Relaxed structures: Ba2Ag3Al4Sn

One point defect at a time was put into Ba2Ag3Al4Sn: Al vacancy (site 1 of 3); Ag-on-Al antisite (site 2 of 3); Ba vacancy. The perfect cell has 30 atoms. Its lattice was held, and the atoms relaxed.

Ba2Ag3Al4Sn (P-4m2), relaxed in r2SCAN:
{"group": "P-4m2", "cell": {"a": 4.617, "c": 11.372}, "sites": [["Ag", "1a", 0, 0, 0], ["Ag", "2g", 0, 0.5, 0.3771], ["Al", "1c", 0.5, 0.5, 0.5], ["Al", "1d", 0, 0, 0.5], ["Al", "2g", 0, 0.5, 0.14], ["Ba", "2g", 0, 0.5, 0.7453], ["Sn", "1b", 0.5, 0.5, 0]]}

Ba2Ag3Al4Sn (started in P-4m2), relaxed in PBEsol (doubtful: it relaxed to a cell whose proportions differ from the given one's by over 8%):
{"group": "C222", "cell": {"a": 6.465, "b": 6.466, "c": 11.178}, "sites": [["Ag", "2a", 0, 0, 0], ["Ag", "4k", 0.25, 0.25, 0.6224], ["Al", "2c", 0, 0.5, 0.5], ["Al", "2d", 0, 0, 0.5], ["Al", "4k", 0.25, 0.25, 0.8578], ["Ba", "4k", 0.25, 0.25, 0.2548], ["Sn", "2b", 0, 0.5, 0]]}

A neutral Al vacancy (site 1 of 3) in Ba2Ag3Al4Sn (P-4m2), 30-atom cell, relaxed in r2SCAN:
{"group": "C222", "cell": {"a": 6.529, "b": 19.587, "c": 11.372}, "sites": [["Ag", "2b", 0, 0.5, 0], ["Ag", "4g", 0, 0.1594, 0], ["Ag", "4k", 0.25, 0.25, 0.6387], ["Ag", "8l", 0.2423, 0.4105, 0.3857], ["Al", "2c", 0, 0.5, 0.5], ["Al", "4h", 0, 0.1773, 0.5], ["Al", "4h", 0, 0.3221, 0.5], ["Al", "4k", 0.25, 0.25, 0.8711], ["Al", "8l", 0.2446, 0.4206, 0.1455], ["Ba", "4k", 0.25, 0.25, 0.2416], ["Ba", "8l", 0.242, 0.0832, 0.7337], ["Sn", "2a", 0, 0, 0], ["Sn", "4g", 0, 0.3399, 0]]}

A neutral Al vacancy (site 1 of 3) in Ba2Ag3Al4Sn (P-4m2), 30-atom cell, relaxed in PBEsol (doubtful: it relaxed to a cell whose proportions differ from the given one's by over 8%):
{"group": "C222", "cell": {"a": 6.465, "b": 19.398, "c": 11.178}, "sites": [["Ag", "2b", 0, 0.5, 0], ["Ag", "4g", 0, 0.1591, 0], ["Ag", "4k", 0.25, 0.25, 0.6378], ["Ag", "8l", 0.2461, 0.4117, 0.3872], ["Al", "2c", 0, 0.5, 0.5], ["Al", "4h", 0, 0.1763, 0.5], ["Al", "4h", 0, 0.3234, 0.5], ["Al", "4k", 0.25, 0.25, 0.8705], ["Al", "8l", 0.2446, 0.4209, 0.1486], ["Ba", "4k", 0.25, 0.25, 0.2417], ["Ba", "8l", 0.2425, 0.0832, 0.734], ["Sn", "2a", 0, 0, 0], ["Sn", "4g", 0, 0.3408, 0]]}

A neutral Ag-on-Al antisite (site 2 of 3) in Ba2Ag3Al4Sn (P-4m2), 30-atom cell, relaxed in r2SCAN:
{"group": "C222", "cell": {"a": 6.529, "b": 19.587, "c": 11.372}, "sites": [["Ag", "2a", 0, 0, 0], ["Ag", "2d", 0, 0, 0.5], ["Ag", "4g", 0, 0.3379, 0], ["Ag", "4k", 0.25, 0.25, 0.3653], ["Ag", "8l", 0.2384, 0.4103, 0.6187], ["Al", "2c", 0, 0.5, 0.5], ["Al", "4h", 0, 0.174, 0.5], ["Al", "4h", 0, 0.323, 0.5], ["Al", "4k", 0.25, 0.25, 0.1321], ["Al", "8l", 0.2499, 0.0812, 0.8571], ["Ba", "4k", 0.25, 0.25, 0.7547], ["Ba", "8l", 0.2465, 0.0838, 0.2614], ["Sn", "2b", 0, 0.5, 0], ["Sn", "4g", 0, 0.1625, 0]]}

A neutral Ag-on-Al antisite (site 2 of 3) in Ba2Ag3Al4Sn (P-4m2), 30-atom cell, relaxed in PBEsol (doubtful: it relaxed to a cell whose proportions differ from the given one's by over 8%):
{"group": "C222", "cell": {"a": 6.465, "b": 19.398, "c": 11.178}, "sites": [["Ag", "2a", 0, 0, 0], ["Ag", "2d", 0, 0, 0.5], ["Ag", "4g", 0, 0.3372, 0], ["Ag", "4k", 0.25, 0.25, 0.3677], ["Ag", "8l", 0.2384, 0.411, 0.6195], ["Al", "2c", 0, 0.5, 0.5], ["Al", "4h", 0, 0.1714, 0.5], ["Al", "4h", 0, 0.3246, 0.5], ["Al", "4k", 0.25, 0.25, 0.1344], ["Al", "8l", 0.2497, 0.4186, 0.8554], ["Ba", "4k", 0.25, 0.25, 0.7533], ["Ba", "8l", 0.2461, 0.0833, 0.2608], ["Sn", "2b", 0, 0.5, 0], ["Sn", "4g", 0, 0.1626, 0]]}

A neutral Ba vacancy in Ba2Ag3Al4Sn (P-4m2), 30-atom cell, relaxed in r2SCAN:
29
Lattice="-4.6168 -4.6168 0 -9.2334 4.6167 0 0 0 -11.3719" pbc="T T T"
Sn -6.925 -2.308 -11.353
Sn -11.519 2.256 -11.312
Sn -6.948 2.361 -11.312
Al -2.217 -0.056 -9.762
Al -7.017 0.056 -9.762
Al -11.542 0 -9.646
Ba -4.592 -2.304 -8.464
Ba -4.641 2.304 -8.464
Ag -6.922 -0.015 -7.118
Ag -2.311 0.015 -7.118
Ag -11.542 0 -6.99
Al -6.925 -2.308 -5.723
Al -4.617 0 -5.709
Al -9.179 0.151 -5.738
Al -7.08 2.246 -5.742
Al -11.387 2.371 -5.742
Al -9.287 4.466 -5.738
Ag -9.264 -2.279 -4.385
Ag -4.586 -2.338 -4.385
Ag -9.233 2.308 -4.17
Ba -11.542 0 -2.942
Ba -6.906 -0.026 -2.893
Ba -2.328 0.026 -2.893
Al -4.589 -2.318 -1.583
Al -4.644 2.318 -1.583
Al -9.233 2.308 -1.544
Ag -13.81 -0.006 0.001
Ag -9.273 0.005 0.001
Ag -4.617 0 -0.038

A neutral Ba vacancy in Ba2Ag3Al4Sn (P-4m2), 30-atom cell, relaxed in PBEsol (doubtful: it relaxed to a cell whose proportions differ from the given one's by over 8%):
29
Lattice="-4.5715 -4.5715 0 -9.1441 4.5726 0 0 0 -11.1783" pbc="T T T"
Sn -6.858 -2.285 -11.165
Sn -11.413 2.226 -11.134
Sn -6.875 2.348 -11.134
Al -2.19 -0.061 -9.587
Al -6.954 0.062 -9.587
Al -11.43 0.001 -9.463
Ba -4.559 -2.271 -8.328
Ba -4.585 2.272 -8.328
Ag -6.853 -0.016 -6.989
Ag -2.291 0.016 -6.989
Ag -11.43 0.001 -6.87
Al -6.858 -2.285 -5.612
Al -4.572 0 -5.6
Al -9.097 0.095 -5.623
Al -6.957 2.231 -5.627
Al -11.33 2.342 -5.627
Al -9.191 4.479 -5.623
Ag -9.162 -2.268 -4.281
Ag -4.554 -2.302 -4.281
Ag -9.144 2.287 -4.146
Ba -11.43 0.001 -2.891
Ba -6.847 -0.02 -2.838
Ba -2.297 0.021 -2.838
Al -4.548 -2.285 -1.593
Al -9.144 2.287 -1.554
Al -4.596 2.286 -1.593
Ag -13.667 -0.001 -0.007
Ag -9.192 0.003 -0.007
Ag -4.572 0 -0.031
